Relaxed structures: MnCo3

Films of MnCo3 with (111) faces were cut to different thicknesses. Each has the bulk's composition, and bare surfaces. The in-plane lattice was held at the bulk's, and all atoms relaxed.

MnCo3 (Pm-3m), relaxed in PBEsol (GPAW) (doubtful):
{"group": "Pm-3m", "cell": {"a": 3.425}, "sites": [["Co", "3c", 0, 0.5, 0.5], ["Mn", "1a", 0, 0, 0]]}

The (111) surface of MnCo3 (Pm-3m), 3.9 Å film, relaxed in PBEsol (GPAW) (doubtful):
8
Lattice="4.8433 0 0 -2.4216 4.1944 0 0 0 14.9694" pbc="T T F"
Co 0 1.423 6.538
Co -1.189 3.483 6.538
Co 1.189 3.483 6.538
Mn 2.422 1.398 6.6
Co 1.233 0.712 8.432
Co 3.611 0.712 8.432
Mn 0 2.796 8.37
Co 2.422 2.771 8.432

The (111) surface of MnCo3 (Pm-3m), 5.9 Å film, relaxed in PBEsol (GPAW) (doubtful):
12
Lattice="4.8433 0 0 -2.4216 4.1944 0 0 0 16.9389" pbc="T T F"
Co 0 1.421 6.55
Mn 2.422 1.398 6.532
Co -1.191 3.484 6.55
Co 1.191 3.484 6.55
Co 1.211 0.699 8.469
Co 3.632 0.699 8.469
Mn 0 2.796 8.469
Co 2.422 2.796 8.469
Mn 0 0 10.407
Co -1.191 2.109 10.389
Co 1.191 2.109 10.389
Co 0 4.171 10.389

The (111) surface of MnCo3 (Pm-3m), 7.9 Å film, relaxed in PBEsol (GPAW) (doubtful):
16
Lattice="4.8433 0 0 -2.4216 4.1944 0 0 0 18.9083" pbc="T T F"
Co 0 1.413 6.527
Co -1.198 3.488 6.527
Co 1.198 3.488 6.527
Mn 2.422 1.398 6.553
Mn 0 2.796 8.354
Co 1.205 0.696 8.479
Co 3.638 0.696 8.479
Co 2.422 2.803 8.479
Co -1.205 2.101 10.43
Co 1.205 2.101 10.43
Co 0 4.187 10.43
Mn 0 0 10.554
Co 0 1.383 12.381
Mn 2.422 1.398 12.355
Co -1.224 3.503 12.381
Co 1.224 3.503 12.381
